Crystal record: SrZnOS (P63mc)

This crystal was derived from BaZnOS (P63mc) by replacing Ba by Sr.

The geometry is from r2SCAN (VASP, 520 eV cutoff) under symmetry constraints. Single-point runs followed with the hybrid HSE06 (VASP).

Computing times, on virtual CPUs of a shared Intel Xeon server
Method | k-points | One run
r2SCAN (VASP) | 7×7×2 | 4.4 min on 1 CPU
mBJ (VASP) | 7×7×2 | 3.4 min on 1 CPU
MS0 (VASP) | 7×7×2 | 3.7 min on 2 CPUs
HSE06 (VASP) | 4×4×1 | 3.7 min on 1 CPU
DSH (VASP) | 4×4×1 | 3.9 min on 1 CPU
HSE06+BSE (VASP) | 7×7×2 | 9 min on 16 CPUs
One run is the wall time to compute the 8-atom cell from scratch, at fixed geometry with those k-points, plus any analysis of its bands, orbitals and charges, which differs between methods. One run of DSH (VASP) leaves out the run for its permittivity. The time of a method with +BSE in its name includes its semilocal bands and screening, but not the run whose gap it borrows.

The formation energy's elemental references include the S8 molecule. For the thermal conductivity, force constants were fitted to randomly displaced supercells, with k-meshes of their own, for the phonons' Boltzmann equation with three-phonon, four-phonon and isotope scattering. The crystal is perfect, ordered and at its 0 K volume, and conduction and scattering by electrons are left out. With r2SCAN or PBEsol, half of about 90 measured crystals came within a fifth and nine in ten within a factor of 2, not counting the softest and most anharmonic, for which no value is given. Where no program gave Born charges under r2SCAN, PBEsol's were used, which in eleven tests changed a value by up to 4%. A random alloy can conduct several times less than an ordered one, and tens of times less if its masses differ widely. A learned potential lacks long-range dipole forces, and is typically 10 to 25% from DFT.

Method | Band gap (eV) | Formation energy (eV/atom) | Volume per atom (Å³) | Mean lattice thermal conductivity at 300 K (W/(m K))
r2SCAN | 3.10 | −2.068 | 19.25 | 5.66
HSE06 | 3.82 | n/a | n/a | n/a

In r2SCAN the gap is direct; the conduction edge is mainly Zn s and S s. Excitons were added by the Bethe-Salpeter equation (HSE06+BSE, in VASP), on r2SCAN bands moved rigidly to the gap of HSE06. The equation's k-mesh and limited bands can put its refractive index 5% off, or 10% near the absorption edge. HSE06's gap is often 1 to 3 eV too narrow in a wide-gap crystal, and about 1 eV in a thin film, which puts the excitons too low by as much, and an index up to 15% too high. In HSE06+BSE, the mean refractive index at 589 nm is 2.34.

The measured lattice constant a is 3.90442 Å (quoted by Reshak et al., 2019; one of 2 reports), while r2SCAN gives 3.914 Å. The measured lattice constant c is 11.6141 Å (Zhou et al., 2019; one of 2 reports), while r2SCAN gives 11.612 Å. The measured volume per atom is 19.23 Å³ (Zhou et al., 2019), while r2SCAN gives 19.25 Å³.

At 0 K, PBEsol in the program VASP finds no imaginary vibration at the zone centre.

The crystal is hexagonal, P63mc (No. 186), with a = 3.914 Å, c = 11.612 Å. Its sites are O 2a (0, 0, 0.0686); S 2b (1/3, 2/3, 0.3044); Zn 2a (0, 0, 0.2317); Sr 2b (1/3, 2/3, 0.0002).